Relaxed structures: AlNbO4

In AlNbO4, one Nb atom in 6 was replaced by Hf or Ta. All runs used one cell of 36 atoms, in which the atoms and the lattice relaxed.

Hf substituting for Nb in AlNbO4 (C2/m), 1 in 6, spin-polarized, relaxed in r2SCAN (VASP):
36
Lattice="-1.975 -3.7769 6.196 4.1194 1.8784 6.2031 -6.0934 5.6542 -0.0197" pbc="T T T"
O -2.346 1.881 1.793
Al -4.248 5.643 1.979
O -0.014 0.005 2.237
O -3.911 3.766 2.219
O -2.032 0.013 3.847
O -4.16 1.868 3.945
O -1.963 3.757 3.942
O -4.122 5.657 3.919
Al -3.795 0.005 4.203
Al -3.794 3.764 4.19
Hf -0.172 0.002 4.405
O -5.724 3.727 4.425
O 0.375 1.927 4.45
Nb -6.28 1.868 4.554
Nb -0.196 3.78 4.572
O -3.621 -0.004 6.036
O 2.475 1.86 6.047
O -3.615 3.771 6.027
O -6.404 1.836 6.347
O -0.296 -0.004 6.438
O -0.344 3.822 6.36
Nb -3.768 -0.017 7.828
Nb 2.298 1.87 7.838
Nb -3.761 3.763 7.816
O -4.287 1.875 8.004
O 1.806 -0.016 8.053
Al -0.163 3.77 8.187
Al -0.15 -0.017 8.269
O 0.166 1.865 8.326
O 0.202 -1.892 8.403
O -1.997 3.772 8.444
O -2.003 -0.041 8.464
O -3.933 3.758 10.132
O -0.029 -0.002 10.173
Al 0.331 -1.902 10.419
O -1.606 1.872 10.539

Hf substituting for Nb in AlNbO4 (C2/m), 1 in 6, spin-polarized, relaxed in PBEsol (VASP):
36
Lattice="-1.9822 -3.7816 6.1798 4.1206 1.8805 6.1823 -6.1019 5.6612 -0.0154" pbc="T T T"
O -2.343 1.885 1.8
Al -4.264 5.651 1.979
O -0.019 0.003 2.232
O -3.918 3.771 2.212
O -2.039 0.008 3.833
O -4.168 1.864 3.938
O -1.966 3.764 3.931
O -4.137 5.664 3.928
Al -3.803 -0.002 4.205
Al -3.802 3.77 4.184
O 0.373 1.937 4.422
O -5.732 3.722 4.394
Hf -0.179 0 4.45
Nb -6.286 1.869 4.528
Nb -0.19 3.787 4.536
O -3.636 -0.006 6.034
O 2.475 1.876 6.033
O -3.629 3.764 6.019
O -6.412 1.846 6.323
O -0.337 3.821 6.33
O -0.31 -0.005 6.407
Nb -3.787 -0.017 7.825
Nb 2.307 1.873 7.829
Nb -3.781 3.767 7.809
O 1.81 -0.017 8.022
O -4.299 1.876 7.994
Al -0.163 -0.019 8.202
Al -0.166 3.775 8.16
O 0.166 1.875 8.295
O 0.2 -1.901 8.378
O -2.009 3.773 8.422
O -2.02 -0.037 8.452
O -0.039 0.001 10.133
O -3.942 3.765 10.099
Al 0.324 -1.899 10.391
O -1.618 1.875 10.509

Ta substituting for Nb in AlNbO4 (C2/m), 1 in 6, relaxed in r2SCAN (VASP):
36
Lattice="-1.9783 -3.767 6.1685 4.0885 1.8832 6.1694 -6.0667 5.6502 -0.0013" pbc="T T T"
O -2.317 1.884 1.827
Al -4.253 5.651 1.994
O -3.904 3.768 2.213
O -0.021 0.002 2.251
O -1.96 0.001 3.93
O -1.957 3.767 3.934
O -4.144 1.882 3.956
O -4.149 5.65 3.966
Al -3.784 -0.001 4.171
Al -3.789 3.759 4.173
O 0.337 1.888 4.342
O -5.731 3.761 4.337
Ta -0.174 0 4.531
Nb -6.255 1.88 4.545
Nb -0.187 3.77 4.544
O -3.639 0.001 6.003
O 2.434 1.887 6.008
O -3.636 3.762 6.003
O -0.315 -0.003 6.336
O -6.393 1.88 6.334
O -0.322 3.772 6.333
Nb -3.77 0 7.791
Nb 2.292 1.883 7.796
Nb -3.77 3.766 7.792
O 1.777 -0.001 7.999
O -4.296 1.883 7.999
Al -0.17 -0.001 8.152
Al -0.168 3.767 8.163
O 0.187 -1.886 8.383
O -2.002 0.001 8.405
O 0.189 1.884 8.375
O -2.001 3.764 8.403
O -0.055 0.001 10.124
O -3.935 3.765 10.103
Al 0.3 -1.875 10.343
O -1.639 1.884 10.506

Ta substituting for Nb in AlNbO4 (C2/m), 1 in 6, relaxed in PBEsol (VASP):
36
Lattice="-1.9794 -3.7687 6.1578 4.0978 1.884 6.1609 -6.0773 5.6527 -0.0035" pbc="T T T"
O -2.318 1.885 1.825
Al -4.26 5.653 1.983
O -3.907 3.77 2.203
O -0.025 0.002 2.25
O -1.959 0.001 3.919
O -1.955 3.77 3.923
O -4.152 1.882 3.952
O -4.156 5.652 3.961
Al -3.788 -0.001 4.168
Al -3.793 3.761 4.169
O 0.338 1.89 4.332
O -5.742 3.762 4.323
Ta -0.167 0 4.51
Nb -6.258 1.88 4.52
Nb -0.18 3.773 4.523
O -3.643 0.001 6.003
O 2.439 1.887 6.009
O -3.642 3.764 6.002
O -0.313 -0.004 6.318
O -6.4 1.881 6.31
O -0.319 3.774 6.312
Nb -3.779 0 7.792
Nb 2.293 1.884 7.798
Nb -3.78 3.768 7.792
O 1.787 -0.001 7.991
O -4.298 1.883 7.986
Al -0.168 -0.001 8.135
Al -0.166 3.768 8.145
O 0.194 -1.887 8.366
O -2.007 0.001 8.395
O 0.195 1.884 8.358
O -2.006 3.764 8.392
O -0.054 0.002 10.112
O -3.934 3.766 10.081
Al 0.306 -1.876 10.332
O -1.639 1.884 10.485
